LiCoFeF6 (P321)

The starting structure is that of LiMgAlF6 (P321), with Al replaced by Fe, and Mg replaced by Co.

Method
VASP relaxed the atoms and the lattice in PBE+U, with PBE PAW potentials (Li_sv, F, Fe_pv, Co), a 520 eV cutoff, Gaussian smearing of 0.05 eV, U = 5.3 eV on Fe d, U = 3.32 eV on Co d and 3×3×5 k-points along the computed cell's own vectors. r2SCAN was run once at that geometry, with no U, from the same starting spins. The spins are collinear and spin–orbit coupling is left out, so no moment has an orbital part. An atom's moment is the part within a sphere round it, so the atoms' moments needn't add up to the cell's. In a test, such moments on V to Ni lay typically 0.2 to 0.4 μB from measured ordered moments. In a test, a search of spin orders like the one below ended with antiparallel spins for three in four known antiferromagnets, and with parallel ones for seven in eight ferromagnets.

Computing times, on virtual CPUs of a shared Intel Xeon server
Method | k-points | Work | Runs | Total CPU time
PBE+U (VASP) | 3×3×5 | 1 cell of 27 atoms, relaxed | 18 | 39 h
r2SCAN (VASP) | 3×3×5 | 1 cell of 27 atoms, fixed geometry | 1 | 10 h
A total includes any relaxation, mostly from another method's geometry, and further runs for band edges, spin states, other properties or references, whose cells and meshes can differ.

The PBE+U formation energy is against the pure elements, each relaxed by the same method but with no U on Fe or Co. It includes the fitted corrections of Wang et al. (2021) that the Materials Project uses: −0.462 eV for each F, −2.256 eV for each Fe and −1.638 eV for each Co. In a test on known compounds, such values lay typically 0.05 eV per atom from measured enthalpies, and over 0.18 in one case of ten. It doesn't show whether the crystal is stable against other compounds.

Structure
The crystal is trigonal (P321). Its 27-atom cell in JSON:
{"lattice_angstrom": [[8.7685, 0.0, 0.0], [-4.3842, 7.5937, 0.0], [0.0, 0.0, 4.6359]], "species": ["Li", "Li", "Li", "F", "F", "F", "F", "F", "F", "F", "F", "F", "F", "F", "F", "F", "F", "F", "F", "F", "F", "Fe", "Fe", "Fe", "Co", "Co", "Co"], "fractional": [[0.302, 0.302, 0.5], [0.0, 0.698, 0.5], [0.698, 0.0, 0.5], [0.1004, 0.2173, 0.2264], [0.117, 0.8996, 0.2264], [0.7827, 0.883, 0.2264], [0.883, 0.7827, 0.7736], [0.8996, 0.117, 0.7736], [0.2173, 0.1004, 0.7736], [0.4548, 0.8814, 0.2599], [0.4265, 0.5452, 0.2599], [0.1186, 0.5735, 0.2599], [0.5735, 0.1186, 0.7401], [0.5452, 0.4265, 0.7401], [0.8814, 0.4548, 0.7401], [0.2158, 0.4517, 0.7269], [0.236, 0.7842, 0.7269], [0.5483, 0.764, 0.7269], [0.764, 0.5483, 0.2731], [0.7842, 0.236, 0.2731], [0.4517, 0.2158, 0.2731], [0.0, 0.0, 0.0], [0.3333, 0.6667, 0.4934], [0.6667, 0.3333, 0.5066], [0.6443, 0.6443, 0.0], [0.0, 0.3557, 0.0], [0.3557, 0.0, 0.0]]}

Spin moments in μB, in the same order of atoms:
PBE+U: 0.00 0.00 0.00 0.06 0.06 0.06 0.06 0.06 0.06 0.05 0.05 0.05 0.05 0.05 0.05 0.05 0.05 0.05 0.05 0.05 0.05 4.42 4.41 4.41 −2.78 −2.78 −2.78
r2SCAN: 0.00 0.00 0.00 0.07 0.07 0.07 0.07 0.07 0.07 0.07 0.07 0.07 0.07 0.07 0.07 0.07 0.07 0.07 0.07 0.07 0.07 4.28 4.26 4.26 −2.74 −2.74 −2.74

Results
Net spin moment of the 27-atom cell: PBE+U gives 6.00 μB, r2SCAN gives 6.00 μB
Formation energy: PBE+U gives −2.691 eV/atom
Volume: PBE+U gives 11.43 Å³ per atom

In PBE+U the state given has antiparallel spins that don't cancel, and a gap at the computed k-points. Its spins started with sizes of 5 μB on Fe and 4 μB on Co. The crystal was first relaxed from a start with parallel spins, and two other patterns of signs were then tried at that geometry. The lower lay 28 meV per atom of Co or Fe below the first state, so it was relaxed in its turn and is the one given. The first had parallel spins, with a net moment of 24.00 μB for this cell. An order that wasn't tried may lie lower. The same was done from low starting moments on Co, which ended 155 meV per atom higher, with up to 0.9 μB on Co. The relaxation kept the symmetry of the atoms and their starting spins. Any distortions of under 0.02 Å were then averaged out.